Crystal record: SrCa4Ni17As8 (Amm2)

The starting structure is that of Ca5Ni17Ge8 (Amm2), with the Ca on one of its sites replaced by Sr, and Ge replaced by As.

Method
VASP relaxed the atoms and the lattice in PBE, with PBE PAW potentials (Ca_pv, Ni_pv, As, Sr_sv), a 520 eV cutoff, Gaussian smearing of 0.1 eV and 7×3×3 k-points along the computed cell's own vectors. The spins are collinear and spin–orbit coupling is left out, so no moment has an orbital part. An atom's moment is the part within a sphere round it, so the atoms' moments needn't add up to the cell's.

Computing times, on virtual CPUs of a shared Intel Xeon server
Method | k-points | Work | Runs | Total CPU time
PBE (VASP) | 7×3×3 | 1 cell of 30 atoms, relaxed | 2 | 5.1 h
A total includes any relaxation, mostly from another method's geometry, and further runs for band edges, spin states, other properties or references, whose cells and meshes can differ.

The PBE formation energy is against the pure elements, each relaxed by the same method, and has no fitted corrections. In a test on known compounds, such values lay typically 0.05 eV per atom from measured enthalpies, and over 0.18 in one case of ten. It doesn't show whether the crystal is stable against other compounds.

Structure
The crystal is orthorhombic, Amm2 (No. 38), with a = 4.015 Å, b = 25.024 Å, c = 9.140 Å. These and the sites are of the conventional cell, and the computed one has 30 atoms.

Element | Site | Position | Spin moment in PBE (μB)
Ca | 4d | 0, 0.3970, 0.2131 | 0.00
Ca | 4e | 1/2, 0.3056, 0.4842 | 0.00
Ni | 4d | 0, 0.1683, 0.2120 | 0.00
Ni | 4d | 0, 0.1953, 0.4770 | 0.00
Ni | 4d | 0, 0.0882, 0.3759 | 0.00
Ni | 4e | 1/2, 0.4318, 0.4457 | 0.00
Ni | 4e | 1/2, 0.1137, 0.2080 | 0.00
Ni | 4e | 1/2, 0.2145, 0.3058 | 0.00
Ni | 4e | 1/2, 0.2986, 0.1461 | 0.00
Ni | 4e | 1/2, 0.4514, 0.0239 | 0.00
Ni | 2a | 0, 0, 0.9182 | 0.00
As | 4d | 0, 0.0926, 0.0568 | 0.00
As | 4d | 0, 0.2616, 0.2210 | 0.00
As | 4e | 1/2, 0.1380, 0.4596 | 0.00
As | 2a | 0, 0, 0.4654 | 0.00
As | 2b | 1/2, 0, 0.7674 | 0.00
Sr | 2b | 1/2, 0, 0.2067 | 0.00

Results
Property | Method and value
Net spin moment of the 30-atom cell | PBE gives 0.00 μB
Formation energy | PBE gives −0.452 eV/atom
Volume | PBE gives 15.31 Å³ per atom

In PBE the state given has no atom with a moment of 0.1 μB or more, and no gap or one of under 0.1 eV. Its spins started with sizes of 1.5 μB on Ni. The crystal was relaxed from a start with parallel spins. No antiparallel start was tried, and one might keep its moments. The relaxation kept the symmetry of the atoms and their starting spins. Any distortions of under 0.02 Å were then averaged out.